Relaxed structures: WSTe

Biaxial strain was applied to WSTe in the (0001) plane. Positive strain is tensile. The atoms and the rest of the lattice relaxed, so that the only stress is the imposed one.

WSTe (P-6m2), -2.4% biaxial strain in the (0001) plane, relaxed in PBE+D3(BJ) (VASP):
{"group": "P-6m2", "cell": {"a": 3.232, "c": 13.088}, "sites": [["S", "2g", 0, 0, 0.3816], ["Te", "2h", "1/3", "2/3", 0.1484], ["W", "1a", 0, 0, 0], ["W", "1d", "1/3", "2/3", 0.5]]}

WSTe (P-6m2), -1.2% biaxial strain in the (0001) plane, relaxed in PBE+D3(BJ) (VASP):
{"group": "P-6m2", "cell": {"a": 3.271, "c": 13.029}, "sites": [["S", "2g", 0, 0, 0.3822], ["Te", "2h", "1/3", "2/3", 0.1477], ["W", "1a", 0, 0, 0], ["W", "1d", "1/3", "2/3", 0.5]]}

WSTe (P-6m2), +1.2% biaxial strain in the (0001) plane, relaxed in PBE+D3(BJ) (VASP):
{"group": "P-6m2", "cell": {"a": 3.351, "c": 12.914}, "sites": [["S", "2g", 0, 0, 0.3831], ["Te", "2h", "1/3", "2/3", 0.1464], ["W", "1a", 0, 0, 0], ["W", "1d", "1/3", "2/3", 0.5]]}

WSTe (P-6m2), +2.4% biaxial strain in the (0001) plane, relaxed in PBE+D3(BJ) (VASP):
{"group": "P-6m2", "cell": {"a": 3.391, "c": 12.856}, "sites": [["S", "2g", 0, 0, 0.3835], ["Te", "2h", "1/3", "2/3", 0.1457], ["W", "1a", 0, 0, 0], ["W", "1d", "1/3", "2/3", 0.5]]}

WSTe (P-6m2), +2.4% biaxial strain in the (0001) plane, other dimensions held, relaxed in PBE+D3(BJ) (VASP):
{"group": "P-6m2", "cell": {"a": 3.391, "c": 12.969}, "sites": [["S", "2g", 0, 0, 0.3844], ["Te", "2h", "1/3", "2/3", 0.1446], ["W", "1a", 0, 0, 0], ["W", "1d", "1/3", "2/3", 0.5]]}
